Relaxed structures: V2S5

Biaxial strain was applied to V2S5 in the (001) plane. Positive strain is tensile. The atoms and the rest of the lattice relaxed, so that the only stress is the imposed one.

V2S5 (P21/m), relaxed in LDA (VASP):
{"group": "P2_1/m", "cell": {"a": 7.271, "b": 4.415, "c": 8.15, "beta": 91.65}, "sites": [["S", "2e", 0.0572, 0.75, 0.157], ["S", "2e", 0.1279, 0.25, 0.4766], ["S", "2e", 0.2474, 0.75, 0.6981], ["S", "2e", 0.3606, 0.25, 0.0059], ["S", "2e", 0.4582, 0.75, 0.3397], ["V", "2e", 0.1887, 0.75, 0.4037], ["V", "2e", 0.2385, 0.25, 0.7775]]}

V2S5 (P21/m), relaxed in r2SCAN+rVV10 (our DFT code):
{"group": "P2_1/m", "cell": {"a": 7.534, "b": 4.469, "c": 8.402, "beta": 92.18}, "sites": [["S", "2e", 0.0504, 0.75, 0.167], ["S", "2e", 0.1315, 0.25, 0.478], ["S", "2e", 0.2545, 0.75, 0.6966], ["S", "2e", 0.3442, 0.25, 0.0015], ["S", "2e", 0.4451, 0.75, 0.3358], ["V", "2e", 0.1893, 0.75, 0.4073], ["V", "2e", 0.2366, 0.25, 0.7766]]}

V2S5 (P21/m), -0.5% biaxial strain in the (001) plane, relaxed in r2SCAN+D3(BJ) (our DFT code):
{"group": "P2_1/m", "cell": {"a": 7.48, "b": 4.442, "c": 8.437, "beta": 91.9}, "sites": [["S", "2e", 0.0527, 0.75, 0.1681], ["S", "2e", 0.1317, 0.25, 0.4787], ["S", "2e", 0.255, 0.75, 0.6957], ["S", "2e", 0.3423, 0.25, 0.0013], ["S", "2e", 0.4473, 0.75, 0.3354], ["V", "2e", 0.1898, 0.75, 0.4073], ["V", "2e", 0.2372, 0.25, 0.7771]]}

V2S5 (P21/m), -0.5% biaxial strain in the (001) plane, relaxed in rVV10 (our DFT code):
{"group": "P2_1/m", "cell": {"a": 7.648, "b": 4.477, "c": 8.511, "beta": 92.29}, "sites": [["S", "2e", 0.0514, 0.75, 0.1642], ["S", "2e", 0.1318, 0.25, 0.4778], ["S", "2e", 0.2558, 0.75, 0.6955], ["S", "2e", 0.3437, 0.25, 0.0033], ["S", "2e", 0.4444, 0.75, 0.333], ["V", "2e", 0.1903, 0.75, 0.4047], ["V", "2e", 0.2333, 0.25, 0.7795]]}

V2S5 (P21/m), -0.5% biaxial strain in the (001) plane, relaxed in r2SCAN+rVV10 (our DFT code):
{"group": "P2_1/m", "cell": {"a": 7.497, "b": 4.446, "c": 8.449, "beta": 92.04}, "sites": [["S", "2e", 0.052, 0.75, 0.1679], ["S", "2e", 0.1316, 0.25, 0.4788], ["S", "2e", 0.255, 0.75, 0.6956], ["S", "2e", 0.3434, 0.25, 0.0008], ["S", "2e", 0.4466, 0.75, 0.3358], ["V", "2e", 0.1896, 0.75, 0.4072], ["V", "2e", 0.2371, 0.25, 0.7768]]}

V2S5 (P21/m), -0.5% biaxial strain in the (001) plane, relaxed in HSE06+D3(BJ) (our DFT code):
{"group": "P2_1/m", "cell": {"a": 7.402, "b": 4.382, "c": 8.229, "beta": 92.82}, "sites": [["S", "2e", 0.0546, 0.75, 0.1605], ["S", "2e", 0.1331, 0.25, 0.4814], ["S", "2e", 0.2568, 0.75, 0.6975], ["S", "2e", 0.3441, 0.25, 0.007], ["S", "2e", 0.4462, 0.75, 0.3343], ["V", "2e", 0.1919, 0.75, 0.4069], ["V", "2e", 0.2316, 0.25, 0.7813]]}

V2S5 (P21/m), -0.5% biaxial strain in the (001) plane, relaxed in LDA (CP2K):
{"group": "P2_1/m", "cell": {"a": 7.247, "b": 4.407, "c": 8.183, "beta": 91.09}, "sites": [["S", "2e", 0.061, 0.75, 0.1594], ["S", "2e", 0.1294, 0.25, 0.4773], ["S", "2e", 0.2467, 0.75, 0.6991], ["S", "2e", 0.3524, 0.25, 0.0074], ["S", "2e", 0.4593, 0.75, 0.3389], ["V", "2e", 0.189, 0.75, 0.4052], ["V", "2e", 0.2376, 0.25, 0.7781]]}

V2S5 (P21/m), +0.5% biaxial strain in the (001) plane, relaxed in r2SCAN+D3(BJ) (our DFT code):
{"group": "P2_1/m", "cell": {"a": 7.555, "b": 4.486, "c": 8.347, "beta": 92.24}, "sites": [["S", "2e", 0.0497, 0.75, 0.1662], ["S", "2e", 0.1319, 0.25, 0.4773], ["S", "2e", 0.2539, 0.75, 0.6976], ["S", "2e", 0.344, 0.25, 0.0025], ["S", "2e", 0.444, 0.75, 0.3355], ["V", "2e", 0.1894, 0.75, 0.4076], ["V", "2e", 0.2358, 0.25, 0.7766]]}

V2S5 (P21/m), +0.5% biaxial strain in the (001) plane, relaxed in rVV10 (our DFT code):
{"group": "P2_1/m", "cell": {"a": 7.725, "b": 4.522, "c": 8.415, "beta": 92.93}, "sites": [["S", "2e", 0.0488, 0.75, 0.1613], ["S", "2e", 0.1327, 0.25, 0.4769], ["S", "2e", 0.2545, 0.75, 0.6978], ["S", "2e", 0.3468, 0.25, 0.0045], ["S", "2e", 0.4407, 0.75, 0.3336], ["V", "2e", 0.19, 0.75, 0.4051], ["V", "2e", 0.2306, 0.25, 0.7795]]}

V2S5 (P21/m), +0.5% biaxial strain in the (001) plane, relaxed in r2SCAN+rVV10 (our DFT code):
{"group": "P2_1/m", "cell": {"a": 7.572, "b": 4.491, "c": 8.361, "beta": 92.4}, "sites": [["S", "2e", 0.0495, 0.75, 0.166], ["S", "2e", 0.1321, 0.25, 0.4775], ["S", "2e", 0.2538, 0.75, 0.6976], ["S", "2e", 0.345, 0.25, 0.0019], ["S", "2e", 0.4435, 0.75, 0.3359], ["V", "2e", 0.1894, 0.75, 0.4077], ["V", "2e", 0.235, 0.25, 0.7765]]}

V2S5 (P21/m), +0.5% biaxial strain in the (001) plane, relaxed in HSE06+D3(BJ) (our DFT code):
{"group": "P2_1/m", "cell": {"a": 7.476, "b": 4.426, "c": 8.14, "beta": 93.09}, "sites": [["S", "2e", 0.0511, 0.75, 0.1584], ["S", "2e", 0.1319, 0.25, 0.4799], ["S", "2e", 0.2559, 0.75, 0.7001], ["S", "2e", 0.3457, 0.25, 0.0089], ["S", "2e", 0.4425, 0.75, 0.3349], ["V", "2e", 0.1903, 0.75, 0.4071], ["V", "2e", 0.2313, 0.25, 0.7813]]}

V2S5 (P21/m), +0.5% biaxial strain in the (001) plane, relaxed in LDA (CP2K):
{"group": "P2_1/m", "cell": {"a": 7.32, "b": 4.452, "c": 8.075, "beta": 91.43}, "sites": [["S", "2e", 0.055, 0.75, 0.1573], ["S", "2e", 0.1288, 0.25, 0.4752], ["S", "2e", 0.2468, 0.75, 0.7016], ["S", "2e", 0.3565, 0.25, 0.0093], ["S", "2e", 0.4557, 0.75, 0.3387], ["V", "2e", 0.1875, 0.75, 0.4046], ["V", "2e", 0.2403, 0.25, 0.7772]]}

V2S5 (P21/m), +1% biaxial strain in the (001) plane, relaxed in r2SCAN+D3(BJ) (our DFT code):
{"group": "P2_1/m", "cell": {"a": 7.592, "b": 4.508, "c": 8.304, "beta": 92.46}, "sites": [["S", "2e", 0.0485, 0.75, 0.165], ["S", "2e", 0.1322, 0.25, 0.4767], ["S", "2e", 0.2532, 0.75, 0.6987], ["S", "2e", 0.345, 0.25, 0.003], ["S", "2e", 0.4423, 0.75, 0.3356], ["V", "2e", 0.1892, 0.75, 0.4078], ["V", "2e", 0.2345, 0.25, 0.7765]]}

V2S5 (P21/m), +1% biaxial strain in the (001) plane, relaxed in rVV10 (our DFT code):
{"group": "P2_1/m", "cell": {"a": 7.763, "b": 4.545, "c": 8.367, "beta": 93.28}, "sites": [["S", "2e", 0.0476, 0.75, 0.1598], ["S", "2e", 0.133, 0.25, 0.4765], ["S", "2e", 0.2538, 0.75, 0.6992], ["S", "2e", 0.3484, 0.25, 0.0052], ["S", "2e", 0.4386, 0.75, 0.3341], ["V", "2e", 0.1896, 0.75, 0.4054], ["V", "2e", 0.229, 0.25, 0.7796]]}

V2S5 (P21/m), +1% biaxial strain in the (001) plane, relaxed in LDA (VASP):
{"group": "P2_1/m", "cell": {"a": 7.345, "b": 4.459, "c": 8.04, "beta": 91.97}, "sites": [["S", "2e", 0.0511, 0.75, 0.1548], ["S", "2e", 0.1274, 0.25, 0.4744], ["S", "2e", 0.2474, 0.75, 0.7005], ["S", "2e", 0.3644, 0.25, 0.0079], ["S", "2e", 0.4546, 0.75, 0.3392], ["V", "2e", 0.1872, 0.75, 0.4028], ["V", "2e", 0.2411, 0.25, 0.7768]]}

V2S5 (P21/m), +1% biaxial strain in the (001) plane, relaxed in r2SCAN+rVV10 (our DFT code):
{"group": "P2_1/m", "cell": {"a": 7.61, "b": 4.513, "c": 8.316, "beta": 92.61}, "sites": [["S", "2e", 0.0482, 0.75, 0.1648], ["S", "2e", 0.1322, 0.25, 0.4768], ["S", "2e", 0.2532, 0.75, 0.6988], ["S", "2e", 0.346, 0.25, 0.0026], ["S", "2e", 0.4417, 0.75, 0.3362], ["V", "2e", 0.1891, 0.75, 0.408], ["V", "2e", 0.2339, 0.25, 0.7765]]}

V2S5 (P21/m), +1% biaxial strain in the (001) plane, relaxed in HSE06+D3(BJ) (our DFT code):
{"group": "P2_1/m", "cell": {"a": 7.514, "b": 4.448, "c": 8.093, "beta": 93.32}, "sites": [["S", "2e", 0.0493, 0.75, 0.1571], ["S", "2e", 0.1313, 0.25, 0.4791], ["S", "2e", 0.2555, 0.75, 0.7014], ["S", "2e", 0.3468, 0.25, 0.0099], ["S", "2e", 0.4404, 0.75, 0.3352], ["V", "2e", 0.1894, 0.75, 0.4071], ["V", "2e", 0.2308, 0.25, 0.7814]]}

V2S5 (P21/m), +1% biaxial strain in the (001) plane, other dimensions held, relaxed in r2SCAN+D3(BJ) (our DFT code):
{"group": "P2_1/m", "cell": {"a": 7.593, "b": 4.508, "c": 8.391, "beta": 92.06}, "sites": [["S", "2e", 0.0501, 0.75, 0.1683], ["S", "2e", 0.1324, 0.25, 0.4772], ["S", "2e", 0.2524, 0.75, 0.6967], ["S", "2e", 0.3421, 0.25, 0.9987], ["S", "2e", 0.4429, 0.75, 0.3363], ["V", "2e", 0.1895, 0.75, 0.4083], ["V", "2e", 0.2339, 0.25, 0.7745]]}

V2S5 (P21/m), +1% biaxial strain in the (001) plane, other dimensions held, relaxed in rVV10 (our DFT code):
{"group": "P2_1/m", "cell": {"a": 7.763, "b": 4.545, "c": 8.463, "beta": 92.6}, "sites": [["S", "2e", 0.0499, 0.75, 0.1637], ["S", "2e", 0.1332, 0.25, 0.4769], ["S", "2e", 0.2526, 0.75, 0.6969], ["S", "2e", 0.3443, 0.25, 0.0005], ["S", "2e", 0.4398, 0.75, 0.3348], ["V", "2e", 0.19, 0.75, 0.4061], ["V", "2e", 0.2283, 0.25, 0.7774]]}

V2S5 (P21/m), +1% biaxial strain in the (001) plane, other dimensions held, relaxed in r2SCAN+rVV10 (our DFT code):
{"group": "P2_1/m", "cell": {"a": 7.61, "b": 4.513, "c": 8.403, "beta": 92.21}, "sites": [["S", "2e", 0.0497, 0.75, 0.1681], ["S", "2e", 0.1324, 0.25, 0.4773], ["S", "2e", 0.2525, 0.75, 0.6968], ["S", "2e", 0.3431, 0.25, 0.9984], ["S", "2e", 0.4424, 0.75, 0.3369], ["V", "2e", 0.1893, 0.75, 0.4086], ["V", "2e", 0.2335, 0.25, 0.7744]]}

V2S5 (P21/m), +1% biaxial strain in the (001) plane, other dimensions held, relaxed in HSE06+D3(BJ) (our DFT code):
{"group": "P2_1/m", "cell": {"a": 7.514, "b": 4.448, "c": 8.186, "beta": 92.98}, "sites": [["S", "2e", 0.0505, 0.75, 0.1606], ["S", "2e", 0.1311, 0.25, 0.4795], ["S", "2e", 0.2552, 0.75, 0.6993], ["S", "2e", 0.3444, 0.25, 0.005], ["S", "2e", 0.4407, 0.75, 0.3364], ["V", "2e", 0.1893, 0.75, 0.4078], ["V", "2e", 0.2305, 0.25, 0.779]]}

V2S5 (P21/m), +1% biaxial strain in the (001) plane, other dimensions held, relaxed in LDA (CP2K):
{"group": "P2_1/m", "cell": {"a": 7.356, "b": 4.474, "c": 8.129, "beta": 91.25}, "sites": [["S", "2e", 0.054, 0.75, 0.1608], ["S", "2e", 0.1287, 0.25, 0.4751], ["S", "2e", 0.2464, 0.75, 0.7006], ["S", "2e", 0.3542, 0.25, 0.006], ["S", "2e", 0.4544, 0.75, 0.3392], ["V", "2e", 0.1872, 0.75, 0.4055], ["V", "2e", 0.2409, 0.25, 0.775]]}
